Relaxed structures: TaW

Films of TaW with (010) faces were cut to different thicknesses. Each has the bulk's composition, and bare surfaces. Indices refer to the conventional cell of the ordered crystal (Cmmm). On the cubic axes of the simpler crystal in which Ta and W aren't told apart, (010) is of the type {110}. The in-plane lattice was held at the bulk's, and all atoms relaxed.

The (010) surface of TaW (Cmmm), 9.2 Å film, relaxed in PBE (VASP):
8
Lattice="4.5576 0 0 0 3.2402 0 0 0 19.9243" pbc="T T F"
Ta 2.279 0 6.481
W 0 1.62 6.653
W 0 0 8.808
Ta 2.279 1.62 8.791
Ta 2.279 0 11.133
W 0 1.62 11.116
W 0 0 13.272
Ta 2.279 1.62 13.443

The (010) surface of TaW (Cmmm), 13.8 Å film, relaxed in PBE (VASP):
12
Lattice="4.5576 0 0 0 3.2402 0 0 0 24.5405" pbc="T T F"
Ta 2.279 0 6.495
W 0 1.62 6.653
W 0 0 8.815
Ta 2.279 1.62 8.801
Ta 2.279 0 11.124
W 0 1.62 11.128
W 0 0 13.413
Ta 2.279 1.62 13.416
Ta 2.279 0 15.74
W 0 1.62 15.726
W 0 0 17.887
Ta 2.279 1.62 18.045
